Relaxed structures: RhGe

Films of RhGe with (001) faces were cut to different thicknesses. Each has the bulk's composition, and bare surfaces. The in-plane lattice was held at the bulk's, and all atoms relaxed.

The (001) surface of RhGe (Pnma), 6.5 Å film, relaxed in r2SCAN (VASP):
8
Lattice="5.6575 0 0 0 3.3303 0 0 0 18.6455" pbc="T T F"
Ge 1.434 2.498 6.633
Rh 2.837 0.833 7.713
Rh 5.649 0.833 7.674
Ge 4.27 2.498 8.961
Ge 1.388 0.833 9.684
Rh 2.82 2.498 10.932
Rh 0.008 2.498 10.972
Ge 4.224 0.833 12.013

The (001) surface of RhGe (Pnma), 9.7 Å film, relaxed in r2SCAN (VASP):
12
Lattice="5.6575 0 0 0 3.3303 0 0 0 21.8732" pbc="T T F"
Ge 1.623 2.498 6.739
Rh 0.03 0.833 7.518
Rh 2.888 0.833 7.989
Ge 4.557 2.498 8.923
Ge 1.147 0.833 9.747
Rh 2.838 2.498 10.666
Rh 0.009 2.498 11.207
Ge 3.975 0.833 12.126
Ge 1.728 2.498 12.95
Rh 0.059 0.833 13.884
Rh 2.858 0.833 14.355
Ge 4.452 2.498 15.134

The (001) surface of RhGe (Pnma), 12.9 Å film, relaxed in r2SCAN (VASP):
16
Lattice="5.6575 0 0 0 3.3303 0 0 0 25.1008" pbc="T T F"
Ge 1.602 2.498 6.765
Rh 0.005 0.833 7.515
Rh 2.871 0.833 8.004
Ge 4.554 2.498 8.949
Ge 1.114 0.833 9.766
Rh 2.807 2.498 10.654
Rh 5.647 2.498 11.228
Ge 3.927 0.833 12.119
Ge 1.73 2.498 12.982
Rh 0.011 0.833 13.873
Rh 2.851 0.833 14.447
Ge 4.544 2.498 15.335
Ge 1.103 0.833 16.152
Rh 2.786 2.498 17.097
Rh 5.652 2.498 17.586
Ge 4.055 0.833 18.336
